Relaxed structures: Ti3WCu2

In Ti3WCu2, every W atom was replaced by Nb or Ta. Each began in the structure of Ti3WCu2, and the atoms and the lattice relaxed within its symmetry.

Ti3WCu2 (P4/mmm), relaxed in PBEsol (GPAW):
{"group": "P4/mmm", "cell": {"a": 3.142, "c": 8.884}, "sites": [["Cu", "2h", 0.5, 0.5, 0.1597], ["Ti", "1a", 0, 0, 0], ["Ti", "2g", 0, 0, 0.3337], ["W", "1d", 0.5, 0.5, 0.5]]}

Ti3WCu2 (P4/mmm), relaxed in WC (Quantum ESPRESSO):
{"group": "P4/mmm", "cell": {"a": 3.145, "c": 8.849}, "sites": [["Cu", "2h", 0.5, 0.5, 0.1587], ["Ti", "1a", 0, 0, 0], ["Ti", "2g", 0, 0, 0.3332], ["W", "1d", 0.5, 0.5, 0.5]]}

Ti3WCu2 (P4/mmm), relaxed in TM (VASP):
{"group": "P4/mmm", "cell": {"a": 3.15, "c": 8.933}, "sites": [["Cu", "2h", 0.5, 0.5, 0.16], ["Ti", "1a", 0, 0, 0], ["Ti", "2g", 0, 0, 0.3322], ["W", "1d", 0.5, 0.5, 0.5]]}

Ti3WCu2 (P4/mmm), relaxed in OFR2 (VASP):
{"group": "P4/mmm", "cell": {"a": 3.147, "c": 8.902}, "sites": [["Cu", "2h", 0.5, 0.5, 0.1591], ["Ti", "1a", 0, 0, 0], ["Ti", "2g", 0, 0, 0.3334], ["W", "1d", 0.5, 0.5, 0.5]]}

Ti3WCu2 (P4/mmm), relaxed in BLYP (SIESTA):
{"group": "P4/mmm", "cell": {"a": 3.204, "c": 9.171}, "sites": [["Cu", "2h", 0.5, 0.5, 0.1575], ["Ti", "1a", 0, 0, 0], ["Ti", "2g", 0, 0, 0.3356], ["W", "1d", 0.5, 0.5, 0.5]]}

Ti3NbCu2 (P4/mmm), relaxed in WC (Quantum ESPRESSO):
{"group": "P4/mmm", "cell": {"a": 3.159, "c": 8.97}, "sites": [["Cu", "2h", 0.5, 0.5, 0.156], ["Nb", "1d", 0.5, 0.5, 0.5], ["Ti", "1a", 0, 0, 0], ["Ti", "2g", 0, 0, 0.3254]]}

Ti3NbCu2 (P4/mmm), relaxed in OFR2 (VASP):
{"group": "P4/mmm", "cell": {"a": 3.113, "c": 9.36}, "sites": [["Cu", "2h", 0.5, 0.5, 0.1587], ["Nb", "1d", 0.5, 0.5, 0.5], ["Ti", "1a", 0, 0, 0], ["Ti", "2g", 0, 0, 0.3223]]}

Ti3NbCu2 (P4/mmm), relaxed in BLYP (SIESTA):
{"group": "P4/mmm", "cell": {"a": 3.189, "c": 9.484}, "sites": [["Cu", "2h", 0.5, 0.5, 0.1583], ["Nb", "1d", 0.5, 0.5, 0.5], ["Ti", "1a", 0, 0, 0], ["Ti", "2g", 0, 0, 0.3258]]}
